Relaxed structures: CuInS2

The crystal structure of CuInS2 was changed from I-42d to R3m or P3m1. The composition was held, and the atoms and the lattice relaxed within each structure's symmetry.

CuInS2 (R3m), unstable to distortion according to a learned potential, relaxed in PBE (GPAW):
{"group": "R3m", "cell": {"a": 3.888, "c": 18.521}, "sites": [["Cu", "3a", 0, 0, 0.8635], ["In", "3a", 0, 0, 0.0043], ["S", "3a", 0, 0, 0.2401], ["S", "3a", 0, 0, 0.7391]]}

CuInS2 (P3m1), relaxed in PBE (GPAW):
{"group": "P3m1", "cell": {"a": 3.948, "c": 6.512}, "sites": [["Cu", "1a", 0, 0, 0.4752], ["In", "1b", "1/3", "2/3", 0.0275], ["S", "1a", 0, 0, 0.846], ["S", "1b", "1/3", "2/3", 0.4013]]}
